Relaxed structures: Ti3Ta2NbRu6

In Ti3Ta2NbRu6, one Ti atom in 6 (site 3 of 3) was replaced by V or Hf. All runs used one cell of 24 atoms, in which the atoms and the lattice relaxed.

Ti3Ta2NbRu6 (Fmm2), relaxed in r2SCAN:
{"group": "Fmm2", "cell": {"a": 6.219, "b": 6.22, "c": 18.723}, "sites": [["Nb", "4a", 0, 0, 0.7507], ["Ru", "8b", 0.25, 0.25, 0], ["Ru", "8b", 0.25, 0.25, 0.1658], ["Ru", "8b", 0.25, 0.25, 0.3341], ["Ta", "4a", 0, 0, 0.4157], ["Ta", "4a", 0, 0, 0.5835], ["Ti", "4a", 0, 0, 0.0837], ["Ti", "4a", 0, 0, 0.2492], ["Ti", "4a", 0, 0, 0.9173]]}

Ti3Ta2NbRu6 (Fmm2), relaxed in PBEsol:
{"group": "Fmm2", "cell": {"a": 6.178, "b": 6.179, "c": 18.645}, "sites": [["Nb", "4a", 0, 0, 0.7507], ["Ru", "8b", 0.25, 0.25, 0], ["Ru", "8b", 0.25, 0.25, 0.1659], ["Ru", "8b", 0.25, 0.25, 0.334], ["Ta", "4a", 0, 0, 0.4158], ["Ta", "4a", 0, 0, 0.5835], ["Ti", "4a", 0, 0, 0.0838], ["Ti", "4a", 0, 0, 0.2492], ["Ti", "4a", 0, 0, 0.9172]]}

Ti3Ta2NbRu6 (started in Fmm2), relaxed in r2SCAN+D3(BJ):
{"group": "I4mm", "cell": {"a": 4.378, "c": 18.641}, "sites": [["Nb", "2a", 0, 0, 0.2493], ["Ru", "4b", 0, 0.5, 0.1659], ["Ru", "4b", 0, 0.5, 0.3341], ["Ru", "4b", 0, 0.5, 0.5], ["Ta", "2a", 0, 0, 0.4165], ["Ta", "2a", 0, 0, 0.5843], ["Ti", "2a", 0, 0, 0.0827], ["Ti", "2a", 0, 0, 0.7508], ["Ti", "2a", 0, 0, 0.9163]]}

V substituting for Ti (site 3 of 3) in Ti3Ta2NbRu6 (Fmm2), 1 in 6, spin-polarized, relaxed in r2SCAN:
24
Lattice="-4.3894 -4.3894 0 -4.3882 4.3882 0 2.1941 -2.1941 -9.3806" pbc="T T T"
Ti -2.195 -2.195 -7.769
Ta -4.389 -0.001 -7.817
Ta 0 0 -7.804
Ti -2.194 2.194 -7.833
Ru -2.193 -4.405 -6.288
Ru -4.405 -2.193 -6.288
Ru 0.015 -2.196 -6.288
Ru -2.196 0.015 -6.288
V -2.195 -2.195 -4.703
Nb -4.389 -0.001 -4.676
Nb 0 0 -4.678
Ti -2.194 2.194 -4.712
Ru -4.405 -2.194 -3.093
Ru -6.582 -0.017 -3.093
Ru -2.195 0.015 -3.093
Ru -4.373 2.193 -3.093
Ta -2.195 -2.195 -1.615
Ti 0 0 -1.564
Ta -2.194 2.194 -1.562
Ti -4.389 -0.001 -1.548
Ru -4.386 -2.193 -0.001
Ru -6.581 0.002 -0.001
Ru -2.197 -0.004 -0.001
Ru -4.392 2.192 -0.001

V substituting for Ti (site 3 of 3) in Ti3Ta2NbRu6 (Fmm2), 1 in 6, spin-polarized, relaxed in PBEsol:
24
Lattice="-4.3705 -4.3705 0 -4.3699 4.3699 0 2.1849 -2.1849 -9.2785" pbc="T T T"
Ti -2.185 2.185 -7.752
Ti -2.185 -2.185 -7.668
Ta -4.37 0 -7.735
Ta 0 0 -7.715
Ru -2.182 -4.388 -6.199
Ru -4.388 -2.182 -6.199
Ru 0.017 -2.189 -6.199
Ru -2.189 0.017 -6.199
Ti -2.185 2.185 -4.662
V -2.185 -2.185 -4.648
Nb -4.37 0 -4.624
Nb 0 0 -4.627
Ru -4.392 -2.183 -3.079
Ru -6.553 -0.022 -3.079
Ru -2.188 0.021 -3.079
Ru -4.348 2.182 -3.079
Ta -2.185 -2.185 -1.613
Ti 0 0 -1.553
Ti -4.37 0 -1.53
Ta -2.185 2.185 -1.54
Ru -4.365 -2.182 -0.001
Ru -6.552 0.005 -0.001
Ru -2.189 -0.006 -0.001
Ru -4.375 2.181 -0.001

V substituting for Ti (site 3 of 3) in Ti3Ta2NbRu6 (Fmm2), 1 in 6, spin-polarized, relaxed in r2SCAN+D3(BJ):
24
Lattice="-4.372 -4.372 0 -4.3708 4.3708 0 2.1854 -2.1854 -9.3273" pbc="T T T"
Ta -4.371 -0.001 -7.773
Ta 0 0 -7.76
Ti -2.185 2.185 -7.79
Ti -2.186 -2.186 -7.724
Ru -2.184 -4.387 -6.246
Ru -4.387 -2.184 -6.246
Ru 0.015 -2.188 -6.246
Ru -2.188 0.015 -6.246
V -2.186 -2.186 -4.676
Nb 0 0 -4.651
Ti -2.185 2.185 -4.685
Nb -4.371 -0.001 -4.649
Ru -4.388 -2.185 -3.081
Ru -6.556 -0.017 -3.081
Ru -2.187 0.016 -3.081
Ru -4.355 2.184 -3.081
Ta -2.186 -2.186 -1.607
Ti 0 0 -1.555
Ta -2.185 2.185 -1.552
Ti -4.371 -0.001 -1.539
Ru -4.368 -2.184 -0.001
Ru -6.554 0.003 -0.001
Ru -2.188 -0.004 -0.001
Ru -4.375 2.182 -0.001

Hf substituting for Ti (site 3 of 3) in Ti3Ta2NbRu6 (Fmm2), 1 in 6, relaxed in r2SCAN:
24
Lattice="-4.4152 -4.4152 0 -4.4129 4.4129 0 2.2065 -2.2065 -9.4112" pbc="T T T"
Ru -2.21 -4.415 -9.41
Ru -4.415 -2.21 -9.41
Ru 0 -2.206 -9.41
Ru -2.206 0 -9.41
Ti -2.208 -2.208 -7.867
Ta -4.414 -0.001 -7.846
Ta 0 0 -7.847
Ti -2.206 2.206 -7.839
Ru -2.209 -4.44 -6.321
Ru -4.44 -2.209 -6.321
Ru 0.024 -2.206 -6.321
Ru -2.206 0.024 -6.321
Hf -2.208 -2.208 -4.724
Nb -4.414 -0.001 -4.69
Nb 0 0 -4.689
Ti -2.206 2.206 -4.716
Ru -4.433 -2.21 -3.094
Ru -6.622 -0.02 -3.094
Ru -2.206 0.018 -3.094
Ru -4.395 2.207 -3.094
Ta -2.208 -2.208 -1.561
Ti -4.414 -0.001 -1.554
Ta -2.206 2.206 -1.578
Ti 0 0 -1.55

Hf substituting for Ti (site 3 of 3) in Ti3Ta2NbRu6 (Fmm2), 1 in 6, relaxed in PBEsol:
24
Lattice="-4.3826 -4.3826 0 -4.3796 4.3796 0 2.1898 -2.1898 -9.3911" pbc="T T T"
Ru -2.193 -4.382 -9.39
Ru -4.382 -2.193 -9.39
Ru -0.001 -2.19 -9.39
Ru -2.19 -0.001 -9.39
Ti -2.191 -2.191 -7.847
Ta -4.381 -0.001 -7.83
Ta 0 0 -7.83
Ti -2.19 2.19 -7.826
Ru -2.193 -4.41 -6.31
Ru -4.41 -2.193 -6.31
Ru 0.027 -2.19 -6.31
Ru -2.19 0.027 -6.31
Hf -2.191 -2.191 -4.714
Nb -4.381 -0.001 -4.682
Nb 0 0 -4.681
Ti -2.19 2.19 -4.704
Ru -4.402 -2.193 -3.084
Ru -6.573 -0.023 -3.084
Ru -2.189 0.02 -3.084
Ru -4.36 2.19 -3.084
Ta -2.191 -2.191 -1.559
Ti -4.381 -0.001 -1.551
Ta -2.19 2.19 -1.57
Ti 0 0 -1.548

Hf substituting for Ti (site 3 of 3) in Ti3Ta2NbRu6 (Fmm2), 1 in 6, relaxed in r2SCAN+D3(BJ):
24
Lattice="-4.3958 -4.3958 0 -4.3931 4.3931 0 2.1965 -2.1965 -9.3734" pbc="T T T"
Ru -2.2 -4.396 -9.372
Ru -4.396 -2.2 -9.372
Ru 0 -2.196 -9.372
Ru -2.196 0 -9.372
Ti -2.198 -2.198 -7.835
Ta -4.394 -0.001 -7.815
Ta 0 0 -7.815
Ti -2.197 2.197 -7.81
Ru -2.2 -4.421 -6.294
Ru -4.421 -2.2 -6.294
Ru 0.025 -2.196 -6.294
Ru -2.196 0.025 -6.294
Hf -2.198 -2.198 -4.705
Nb -4.394 -0.001 -4.672
Nb 0 0 -4.671
Ti -2.197 2.197 -4.697
Ru -4.414 -2.2 -3.082
Ru -6.593 -0.021 -3.082
Ru -2.196 0.018 -3.082
Ru -4.375 2.197 -3.082
Ta -2.198 -2.198 -1.555
Ta -2.197 2.197 -1.571
Ti -4.394 -0.001 -1.546
Ti 0 0 -1.543
